Relaxed structures: Sc2TaVO8

In Sc2TaVO8, a fraction x of the Sc atoms was replaced by Al. Every composition used one cell of 12 atoms with 2 of these sites, and the atoms and the lattice relaxed.

Sc2TaVO8 (I-4), unstable to distortion according to a learned potential, relaxed in LDA+U (our DFT code):
{"group": "I-4", "cell": {"a": 4.875, "c": 10.3}, "sites": [["O", "8g", 0.1848, 0.7826, 0.8392], ["O", "8g", 0.195, 0.2271, 0.4106], ["Sc", "2a", 0, 0, 0], ["Sc", "2c", 0, 0.5, 0.25], ["Ta", "2d", 0, 0.5, 0.75], ["V", "2b", 0, 0, 0.5]]}

ScAlTaVO8 (I-4), unstable to distortion according to a learned potential, relaxed in PBEsol (VASP):
{"group": "I-4", "cell": {"a": 4.943, "c": 9.806}, "sites": [["Al", "2a", 0, 0, 0], ["O", "8g", 0.1588, 0.7868, 0.8563], ["O", "8g", 0.1763, 0.2255, 0.3984], ["Sc", "2c", 0, 0.5, 0.25], ["Ta", "2d", 0, 0.5, 0.75], ["V", "2b", 0, 0, 0.5]]}

ScAlTaVO8 (I-4), unstable to distortion according to a learned potential, relaxed in LDA+U (our DFT code):
{"group": "I-4", "cell": {"a": 4.876, "c": 9.724}, "sites": [["Al", "2a", 0, 0, 0], ["O", "8g", 0.1644, 0.7882, 0.8556], ["O", "8g", 0.1829, 0.2245, 0.3988], ["Sc", "2c", 0, 0.5, 0.25], ["Ta", "2d", 0, 0.5, 0.75], ["V", "2b", 0, 0, 0.5]]}

Al2TaVO8 (I-4), unstable to distortion according to a learned potential, relaxed in PBEsol (VASP):
{"group": "I-4", "cell": {"a": 4.677, "c": 10.359}, "sites": [["Al", "2a", 0, 0, 0], ["Al", "2c", 0, 0.5, 0.25], ["O", "8g", 0.2008, 0.7265, 0.5755], ["O", "8g", 0.2085, 0.2388, 0.1695], ["Ta", "2d", 0, 0.5, 0.75], ["V", "2b", 0, 0, 0.5]]}

Al2TaVO8 (I-4), unstable to distortion according to a learned potential, relaxed in LDA+U (our DFT code):
{"group": "I-4", "cell": {"a": 4.635, "c": 10.228}, "sites": [["Al", "2a", 0, 0, 0], ["Al", "2c", 0, 0.5, 0.25], ["O", "8g", 0.2019, 0.724, 0.576], ["O", "8g", 0.2126, 0.2443, 0.1686], ["Ta", "2d", 0, 0.5, 0.75], ["V", "2b", 0, 0, 0.5]]}
